Relaxed structures: Sc2MoAl3

One point defect at a time was put into Sc2MoAl3: Sc-on-Al antisite; Sc vacancy; Mo-on-Sc antisite. The perfect cell has 24 atoms. Its lattice was held, and the atoms relaxed.

Sc2MoAl3 (R-3m), relaxed in LDA (our DFT code):
{"group": "R-3m", "cell": {"a": 5.272, "c": 12.889}, "sites": [["Al", "9d", 0, 0.5, 0.5], ["Mo", "3a", 0, 0, 0], ["Sc", "6c", 0, 0, 0.3707]]}

A neutral Sc-on-Al antisite in Sc2MoAl3 (R-3m), 24-atom cell, relaxed in r2SCAN (our DFT code):
{"group": "C2/m", "cell": {"a": 10.693, "b": 10.705, "c": 7.565, "beta": 90.09}, "sites": [["Al", "2a", 0, 0, 0], ["Al", "4f", 0.25, 0.25, 0.5], ["Al", "8j", 0.1244, 0.1245, 0.7485], ["Al", "8j", 0.1298, 0.3736, 0.7462], ["Mo", "4h", 0, 0.2504, 0.5], ["Mo", "4i", 0.2457, 0, 0.0049], ["Sc", "2b", 0, 0.5, 0], ["Sc", "4i", 0.1171, 0, 0.3702], ["Sc", "4i", 0.1248, 0.5, 0.3775], ["Sc", "8j", 0.1298, 0.248, 0.1307]]}

A neutral Sc-on-Al antisite in Sc2MoAl3 (R-3m), 24-atom cell, relaxed in PBEsol (VASP):
{"group": "C2/m", "cell": {"a": 10.631, "b": 10.657, "c": 7.526, "beta": 90.2}, "sites": [["Al", "2a", 0, 0, 0], ["Al", "4f", 0.25, 0.25, 0.5], ["Al", "8j", 0.1245, 0.1245, 0.7489], ["Al", "8j", 0.1287, 0.3738, 0.7461], ["Mo", "4h", 0, 0.2497, 0.5], ["Mo", "4i", 0.2469, 0, 0.0043], ["Sc", "2b", 0, 0.5, 0], ["Sc", "4i", 0.1175, 0, 0.37], ["Sc", "4i", 0.1246, 0.5, 0.3759], ["Sc", "8j", 0.1297, 0.2481, 0.1304]]}

A neutral Sc-on-Al antisite in Sc2MoAl3 (R-3m), 24-atom cell, relaxed in LDA (our DFT code):
{"group": "C2/m", "cell": {"a": 10.531, "b": 10.545, "c": 7.451, "beta": 90.11}, "sites": [["Al", "2a", 0, 0, 0], ["Al", "4f", 0.25, 0.25, 0.5], ["Al", "8j", 0.1246, 0.1244, 0.7491], ["Al", "8j", 0.1283, 0.3738, 0.7458], ["Mo", "4h", 0, 0.2493, 0.5], ["Mo", "4i", 0.248, 0, 0.0038], ["Sc", "2b", 0, 0.5, 0], ["Sc", "4i", 0.1175, 0, 0.37], ["Sc", "4i", 0.1247, 0.5, 0.3754], ["Sc", "8j", 0.1297, 0.248, 0.1304]]}

A neutral Sc vacancy in Sc2MoAl3 (R-3m), 24-atom cell, relaxed in r2SCAN (our DFT code):
{"group": "R3m", "cell": {"a": 10.705, "c": 13.088}, "sites": [["Al", "9b", 0.0824, 0.1649, 0.1647], ["Al", "9b", 0.1681, 0.084, 0.8332], ["Al", "18c", 0.0818, 0.4135, 0.1675], ["Mo", "3a", 0, 0, 0.9991], ["Mo", "9b", 0.0109, 0.5055, 0.0002], ["Sc", "3a", 0, 0, 0.3783], ["Sc", "9b", 0.0121, 0.506, 0.3674], ["Sc", "9b", 0.1673, 0.3347, 0.9639]]}

A neutral Sc vacancy in Sc2MoAl3 (R-3m), 24-atom cell, relaxed in PBEsol (VASP):
{"group": "R3m", "cell": {"a": 10.657, "c": 13.003}, "sites": [["Al", "9b", 0.0824, 0.1649, 0.1645], ["Al", "9b", 0.168, 0.084, 0.8323], ["Al", "18c", 0.0818, 0.4135, 0.1679], ["Mo", "3a", 0, 0, 0.9984], ["Mo", "9b", 0.0117, 0.5059, 0.0004], ["Sc", "3a", 0, 0, 0.3783], ["Sc", "9b", 0.0109, 0.5055, 0.368], ["Sc", "9b", 0.1673, 0.3347, 0.9636]]}

A neutral Sc vacancy in Sc2MoAl3 (R-3m), 24-atom cell, relaxed in LDA (our DFT code):
{"group": "R3m", "cell": {"a": 10.545, "c": 12.889}, "sites": [["Al", "9b", 0.0825, 0.1649, 0.1643], ["Al", "9b", 0.1681, 0.0841, 0.8322], ["Al", "18c", 0.0818, 0.4135, 0.1681], ["Mo", "3a", 0, 0, 0.9982], ["Mo", "9b", 0.0121, 0.5061, 0.0005], ["Sc", "3a", 0, 0, 0.3778], ["Sc", "9b", 0.0108, 0.5054, 0.3682], ["Sc", "9b", 0.1673, 0.3346, 0.9636]]}

A neutral Mo-on-Sc antisite in Sc2MoAl3 (R-3m), 24-atom cell, relaxed in r2SCAN (our DFT code):
{"group": "R3m", "cell": {"a": 10.705, "c": 13.088}, "sites": [["Al", "9b", 0.0839, 0.1678, 0.1694], ["Al", "9b", 0.1636, 0.0818, 0.8326], ["Al", "18c", 0.001, 0.2483, 0.4972], ["Mo", "3a", 0, 0, 0.0003], ["Mo", "3a", 0, 0, 0.6399], ["Mo", "9b", 0.1736, 0.3471, 0.3326], ["Sc", "3a", 0, 0, 0.3795], ["Sc", "9b", 0.0012, 0.5006, 0.6291], ["Sc", "9b", 0.0048, 0.5024, 0.3688]]}

A neutral Mo-on-Sc antisite in Sc2MoAl3 (R-3m), 24-atom cell, relaxed in PBEsol (VASP):
{"group": "R3m", "cell": {"a": 10.657, "c": 13.003}, "sites": [["Al", "9b", 0.0839, 0.1679, 0.1695], ["Al", "9b", 0.1637, 0.0819, 0.8326], ["Al", "18c", 0.0009, 0.248, 0.4971], ["Mo", "3a", 0, 0, 0.0006], ["Mo", "3a", 0, 0, 0.6399], ["Mo", "9b", 0.1733, 0.3466, 0.3325], ["Sc", "3a", 0, 0, 0.3792], ["Sc", "9b", 0.0017, 0.5008, 0.6291], ["Sc", "9b", 0.0054, 0.5027, 0.3689]]}

A neutral Mo-on-Sc antisite in Sc2MoAl3 (R-3m), 24-atom cell, relaxed in LDA (our DFT code):
{"group": "R3m", "cell": {"a": 10.545, "c": 12.889}, "sites": [["Al", "9b", 0.0839, 0.1678, 0.1698], ["Al", "9b", 0.1638, 0.0819, 0.8328], ["Al", "18c", 0.0009, 0.2481, 0.4969], ["Mo", "3a", 0, 0, 0.0008], ["Mo", "3a", 0, 0, 0.64], ["Mo", "9b", 0.1735, 0.3471, 0.3325], ["Sc", "3a", 0, 0, 0.3792], ["Sc", "9b", 0.0019, 0.5009, 0.629], ["Sc", "9b", 0.0052, 0.5026, 0.3688]]}
